Relaxed structures: InAl2GaO6

One point defect at a time was put into InAl2GaO6: Ga vacancy; Al vacancy (site 2 of 2); In vacancy. The perfect cell has 40 atoms. Its lattice was held, and the atoms relaxed.

InAl2GaO6 (R3), relaxed in r2SCAN:
{"group": "R3", "cell": {"a": 5.008, "c": 13.332}, "sites": [["Al", "3a", 0, 0, 0.1474], ["Al", "3a", 0, 0, 0.6514], ["Ga", "3a", 0, 0, 0.357], ["In", "3a", 0, 0, 0.8683], ["O", "9b", 0.0102, 0.3677, 0.4106], ["O", "9b", 0.0187, 0.6154, 0.9148]]}

A neutral Ga vacancy in InAl2GaO6 (R3), 40-atom cell, spin-polarized, relaxed in r2SCAN:
{"group": "R3", "cell": {"a": 10.017, "c": 13.332}, "sites": [["Al", "3a", 0, 0, 0.1648], ["Al", "3a", 0, 0, 0.6486], ["Al", "9b", 0.1645, 0.3364, 0.9832], ["Al", "9b", 0.1669, 0.338, 0.4824], ["Ga", "9b", 0.1664, 0.8319, 0.6911], ["In", "3a", 0, 0, 0.8682], ["In", "9b", 0.0024, 0.5008, 0.8736], ["O", "9b", 0.0156, 0.3479, 0.0749], ["O", "9b", 0.0191, 0.8465, 0.0771], ["O", "9b", 0.0361, 0.1753, 0.5773], ["O", "9b", 0.0373, 0.6766, 0.5818], ["O", "9b", 0.13, 0.6767, 0.0785], ["O", "9b", 0.1427, 0.4656, 0.5816], ["O", "9b", 0.1589, 0.1483, 0.7428], ["O", "9b", 0.1659, 0.0311, 0.2428]]}

A neutral Al vacancy (site 2 of 2) in InAl2GaO6 (R3), 40-atom cell, spin-polarized, relaxed in r2SCAN:
{"group": "R3", "cell": {"a": 10.017, "c": 13.332}, "sites": [["Al", "3a", 0, 0, 0.1479], ["Al", "9b", 0.0015, 0.4998, 0.1424], ["Al", "9b", 0.0019, 0.4972, 0.6531], ["Ga", "3a", 0, 0, 0.3574], ["Ga", "9b", 0.1614, 0.8267, 0.6931], ["In", "3a", 0, 0, 0.835], ["In", "9b", 0.0026, 0.5061, 0.871], ["O", "9b", 0.0147, 0.3412, 0.0748], ["O", "9b", 0.0205, 0.8486, 0.0794], ["O", "9b", 0.0329, 0.671, 0.5866], ["O", "9b", 0.043, 0.2073, 0.5791], ["O", "9b", 0.1439, 0.468, 0.5778], ["O", "9b", 0.1573, 0.0256, 0.25], ["O", "9b", 0.1611, 0.6751, 0.0826], ["O", "9b", 0.1676, 0.6796, 0.4127]]}

A neutral Al vacancy (site 2 of 2) in InAl2GaO6 (R3), 40-atom cell, spin-polarized, relaxed in PBE:
{"group": "R3", "cell": {"a": 10.133, "c": 13.491}, "sites": [["Al", "3a", 0, 0, 0.1471], ["Al", "9b", 0.0018, 0.4977, 0.6527], ["Al", "9b", 0.004, 0.5001, 0.144], ["Ga", "3a", 0, 0, 0.3572], ["Ga", "9b", 0.1626, 0.829, 0.692], ["In", "3a", 0, 0, 0.8382], ["In", "9b", 0.0012, 0.5037, 0.8707], ["O", "9b", 0.0155, 0.3427, 0.0742], ["O", "9b", 0.0204, 0.8482, 0.0788], ["O", "9b", 0.0319, 0.6719, 0.5866], ["O", "9b", 0.0421, 0.2027, 0.5792], ["O", "9b", 0.1443, 0.4699, 0.5776], ["O", "9b", 0.1576, 0.0259, 0.2491], ["O", "9b", 0.1602, 0.675, 0.0811], ["O", "9b", 0.1657, 0.6787, 0.416]]}

A neutral In vacancy in InAl2GaO6 (R3), 40-atom cell, spin-polarized, relaxed in r2SCAN:
{"group": "R3", "cell": {"a": 10.017, "c": 13.332}, "sites": [["Al", "3a", 0, 0, 0.1463], ["Al", "3a", 0, 0, 0.6691], ["Al", "9b", 0.1661, 0.8307, 0.9859], ["Al", "9b", 0.1678, 0.8251, 0.4788], ["Ga", "3a", 0, 0, 0.3575], ["Ga", "9b", 0.1635, 0.829, 0.6932], ["In", "9b", 0.167, 0.8312, 0.2025], ["O", "9b", 0.0154, 0.3439, 0.077], ["O", "9b", 0.0198, 0.8471, 0.0767], ["O", "9b", 0.0353, 0.6723, 0.5795], ["O", "9b", 0.0386, 0.1812, 0.5802], ["O", "9b", 0.1317, 0.4532, 0.5815], ["O", "9b", 0.1545, 0.672, 0.0773], ["O", "9b", 0.1568, 0.0242, 0.248], ["O", "9b", 0.1661, 0.1539, 0.7389]]}
